NaBiO2 (R-3m)

NaBiO2 was built from AgBiO2 (P4mm; itself made from SnO by substitution) by replacing Ag by Li, then replacing Li by Na, then relaxing it anew from a structure of space group R-3m.

Method
We optimised the atoms and lattice with plane-wave PBE in our DFT code, keeping the symmetry. We then ran the hybrid HSE06@PBE (GPAW) on the result. For comparison we relaxed it with the machine-learned potential MACE-MPA-0.

Computing times, on virtual CPUs of a shared Intel Xeon (Granite Rapids) server
Method | k-points | One run
PBE (our DFT code) | 9×9×9 | 24 s on 1 CPU
r2SCAN (VASP) | 9×9×9 | not given
HSE06@PBE (GPAW) | 5×5×5 | not given
MACE-MPA-0 | n/a | under 1 s on 1 CPU
One run is the wall time to compute the 4-atom cell from scratch, at fixed geometry with those k-points, plus any analysis of its bands, orbitals and charges, which differs between methods.

A machine-learned potential finds that this structure, once disturbed, distorts and gains at least 199 meV per atom. The HSE06@PBE k-mesh misses a band edge, which was reached by a step of 0.20 eV along the PBE bands. Spin-orbit coupling is left out of the properties listed below, though the crystal holds Bi.

Properties
Property | Method and value
Band gap (eV) | PBE gives 0.40, HSE06@PBE gives 1.17
Formation energy (eV/atom) | PBE gives −1.097, MACE-MPA-0 gives −1.289
Volume per atom (Å³) | PBE gives 19.46, MACE-MPA-0 gives 19.39
Harmonic-mean electron mass (m_e) | PBE gives 0.458

In PBE the gap is indirect; the valence edge is mainly O p; the conduction edge is mainly Bi p, Na s and O p.

Experiment
A sample of this composition has been made, with a cell that fits C2/c (Keller et al., 2008).

Stability
At 0 K, PBE finds it unstable against strain. In PBE another structure, of space group C2/m, lies 146 meV/atom lower.

Structure
The crystal is trigonal (R-3m). Its primitive cell in JSON:
{"lattice_angstrom": [[1.831, 1.0571, 6.7014], [-1.831, 1.0571, 6.7014], [0.0, -2.1142, 6.7014]], "species": ["O", "O", "Na", "Bi"], "fractional": [[0.6066, 0.6066, 0.6066], [0.3934, 0.3934, 0.3934], [0.5, 0.5, 0.5], [0.0, 0.0, 0.0]]}